Monoclinic InGa4P3As2 from first principles

The starting structure is that of GaP (F-43m), with 2/5 of the P replaced by As and 1/5 of the Ga replaced by In in one ordered arrangement.

VASP relaxed the cell in PBEsol, with PBE PAW potentials (P, Ga_d, As, In_d), a 450 eV cutoff, Gaussian smearing of 0.02 eV. That geometry also served for the hybrid HSE06@PBE (GPAW). A copy was also relaxed with the machine-learned potential PET-OMAD-S.

Computing times, on virtual CPUs of a shared server
Method | k-points | One run
PBEsol (VASP) | 7×7×7 | not given
r2SCAN (GPAW) | 7×7×7 | 10 min on 8 CPUs
HSE06@PBE (GPAW) | 4×4×4 | 6.5 min on 4 CPUs
PET-OMAD-S | n/a | under 1 s on 1 CPU
One run is the wall time to compute the 10-atom cell from scratch, at fixed geometry with those k-points, plus any analysis of its bands, orbitals and charges, which differs between methods.

The formation energy's elemental references include orthorhombic P.

Band gap (eV): PBEsol gives 0.78, HSE06@PBE gives 1.63
Formation energy (eV/atom): PBEsol gives −0.316, PET-OMAD-S gives −0.318
Volume per atom (Å³): PBEsol gives 22.05, PET-OMAD-S gives 22.07
Bulk modulus (GPa): PBEsol gives 74, PET-OMAD-S gives 69

In PBEsol the gap is direct; the valence edge is mainly As p and P p; the conduction edge is mainly Ga s and P s.

At 0 K, PBEsol finds no imaginary vibration at the zone centre.

The crystal is monoclinic (Cm). Its primitive cell in extended XYZ format, in Å:
10
Lattice="0 -3.9567 0 -6.5794 1.9784 -0.0029 -1.7981 1.9784 -8.4707" pbc="T T T"
P -7.757 1.978 -7.344
P -4.943 0 -5.586
P -2.371 0 -0.338
Ga -0.016 0 -0.027
Ga -5.45 1.978 -6.811
Ga -5.906 0 -3.435
Ga -2.942 -1.978 -1.539
As -1.743 -1.978 -3.655
As -5.318 -1.978 -2.13
In -2.447 0 -5.148